Magnetic moments of Y4Co2NiAl16 (P4/mmm)

The starting structure is that of Er4Co3Ga16 (P4/mmm), with the Co on one of its sites replaced by Ni, Ga replaced by Al, and Er replaced by Y.

VASP relaxed the atoms and the lattice in PBE, with PBE PAW potentials (Al, Co, Ni_pv, Y_sv), a 520 eV cutoff, Gaussian smearing of 0.1 eV and 5×5×3 k-points along the computed cell's own vectors. The spins are collinear and spin–orbit coupling is left out, so no moment has an orbital part. An atom's moment is the part within a sphere round it, so the atoms' moments needn't add up to the cell's.

Computing times, on virtual CPUs of a shared Intel Xeon server
Method | k-points | Work | Runs | Total CPU time
PBE (VASP) | 5×5×3 | 1 cell of 23 atoms, relaxed | 4 | 2 h
A total includes any relaxation, mostly from another method's geometry, and further runs for band edges, spin states, other properties or references, whose cells and meshes can differ.

The PBE formation energy is against the pure elements, each relaxed by the same method, and has no fitted corrections. In a test on known compounds, such values lay typically 0.05 eV per atom from measured enthalpies, and over 0.18 in one case of ten. It doesn't show whether the crystal is stable against other compounds.

The crystal is tetragonal (P4/mmm). Its 23-atom cell in JSON:
{"lattice_angstrom": [[6.0258, 0.0, 0.0], [0.0, 6.0258, 0.0], [0.0, 0.0, 11.1796]], "species": ["Al", "Al", "Al", "Al", "Al", "Al", "Al", "Al", "Al", "Al", "Al", "Al", "Al", "Al", "Al", "Al", "Co", "Co", "Ni", "Y", "Y", "Y", "Y"], "fractional": [[0.5, 0.5, 0.2176], [0.5, 0.5, 0.7824], [0.0, 0.0, 0.195], [0.0, 0.0, 0.805], [0.7785, 0.7785, 0.0], [0.2215, 0.2215, 0.0], [0.7785, 0.2215, 0.0], [0.2215, 0.7785, 0.0], [0.7511, 0.7511, 0.3849], [0.2489, 0.2489, 0.3849], [0.7511, 0.2489, 0.6151], [0.2489, 0.7511, 0.6151], [0.2489, 0.2489, 0.6151], [0.7511, 0.7511, 0.6151], [0.7511, 0.2489, 0.3849], [0.2489, 0.7511, 0.3849], [0.5, 0.0, 0.5], [0.0, 0.5, 0.5], [0.5, 0.5, 0.0], [0.5, 0.0, 0.1932], [0.5, 0.0, 0.8068], [0.0, 0.5, 0.8068], [0.0, 0.5, 0.1932]]}

Spin moments in μB, in the same order of atoms:
PBE: 0.00 0.00 0.00 0.00 0.00 0.00 0.00 0.00 0.00 0.00 0.00 0.00 0.00 0.00 0.00 0.00 0.00 0.00 0.00 0.00 0.00 0.00 0.00

Net spin moment of the 23-atom cell: PBE gives 0.00 μB
Formation energy: PBE gives −0.493 eV/atom
Volume: PBE gives 17.65 Å³ per atom

In PBE the state given has no atom with a moment of 0.1 μB or more, and no gap or one of under 0.1 eV. Its spins started with sizes of 2.5 μB on Co and 1.5 μB on Ni. The crystal was first relaxed from a start with parallel spins, and two other patterns of signs were then tried at that geometry. Both ended with much the same moments as the first. An order that wasn't tried may lie lower. The relaxation kept the symmetry of the atoms and their starting spins. Any distortions of under 0.02 Å were then averaged out.